Relaxed structures: Ag3SBr

In Ag3SBr, one S atom in 7 was replaced by As or Te. All runs used one cell of 35 atoms, in which the atoms and the lattice relaxed.

As substituting for S in Ag3SBr (R3), 1 in 7, relaxed in r2SCAN (VASP):
{"group": "R3", "cell": {"a": 17.942, "c": 8.45}, "sites": [["Ag", "9b", 0.0217, 0.5855, 0.3476], ["Ag", "9b", 0.0322, 0.5202, 0.0267], ["Ag", "9b", 0.0447, 0.3536, 0.9876], ["Ag", "9b", 0.058, 0.8142, 0.0358], ["Ag", "9b", 0.1095, 0.0541, 0.6856], ["Ag", "9b", 0.143, 0.0146, 0.3655], ["Ag", "9b", 0.1826, 0.0767, 0.0208], ["As", "3a", 0, 0, 0.4525], ["Br", "3a", 0, 0, 0.0089], ["Br", "9b", 0.0477, 0.2423, 0.6796], ["Br", "9b", 0.1358, 0.712, 0.0044], ["S", "9b", 0.0488, 0.2366, 0.1383], ["S", "9b", 0.1456, 0.7157, 0.4717]]}

As substituting for S in Ag3SBr (R3), 1 in 7, relaxed in PBEsol (VASP):
{"group": "R3", "cell": {"a": 17.7, "c": 8.204}, "sites": [["Ag", "9b", 0.0145, 0.1448, 0.6374], ["Ag", "9b", 0.0155, 0.3084, 0.6707], ["Ag", "9b", 0.0521, 0.1088, 0.3129], ["Ag", "9b", 0.0795, 0.1825, 0.977], ["Ag", "9b", 0.1043, 0.7525, 0.9778], ["Ag", "9b", 0.1458, 0.7247, 0.6342], ["Ag", "9b", 0.1804, 0.8079, 0.3041], ["As", "3a", 0, 0, 0.5564], ["Br", "3a", 0, 0, 0.9906], ["Br", "9b", 0.0454, 0.8035, 0.6581], ["Br", "9b", 0.1402, 0.4257, 0.9868], ["S", "9b", 0.0498, 0.8118, 0.2024], ["S", "9b", 0.1451, 0.4294, 0.539]]}

Te substituting for S in Ag3SBr (R3), 1 in 7, relaxed in r2SCAN (VASP):
{"group": "R3", "cell": {"a": 18.011, "c": 8.486}, "sites": [["Ag", "9b", 0.01, 0.156, 0.6093], ["Ag", "9b", 0.0149, 0.3736, 0.3612], ["Ag", "9b", 0.0507, 0.1092, 0.2927], ["Ag", "9b", 0.0851, 0.1827, 0.9517], ["Ag", "9b", 0.0973, 0.7355, 0.0072], ["Ag", "9b", 0.1458, 0.7305, 0.6399], ["Ag", "9b", 0.1754, 0.3525, 0.3282], ["Br", "3a", 0, 0, 0.9893], ["Br", "9b", 0.0435, 0.8057, 0.6675], ["Br", "9b", 0.1429, 0.4244, 0.9857], ["S", "9b", 0.0508, 0.8128, 0.1912], ["S", "9b", 0.1447, 0.4304, 0.5342], ["Te", "3a", 0, 0, 0.5523]]}

Te substituting for S in Ag3SBr (R3), 1 in 7, relaxed in PBEsol (VASP):
{"group": "R3", "cell": {"a": 17.741, "c": 8.278}, "sites": [["Ag", "9b", 0.0164, 0.1584, 0.621], ["Ag", "9b", 0.0169, 0.3149, 0.6878], ["Ag", "9b", 0.0507, 0.1087, 0.2959], ["Ag", "9b", 0.0841, 0.1833, 0.9617], ["Ag", "9b", 0.1017, 0.747, 0.988], ["Ag", "9b", 0.1451, 0.7277, 0.6383], ["Ag", "9b", 0.18, 0.8142, 0.3163], ["Br", "3a", 0, 0, 0.9898], ["Br", "9b", 0.0431, 0.8034, 0.6599], ["Br", "9b", 0.1434, 0.4266, 0.9884], ["S", "9b", 0.0505, 0.8119, 0.1991], ["S", "9b", 0.1446, 0.4299, 0.5425], ["Te", "3a", 0, 0, 0.5616]]}
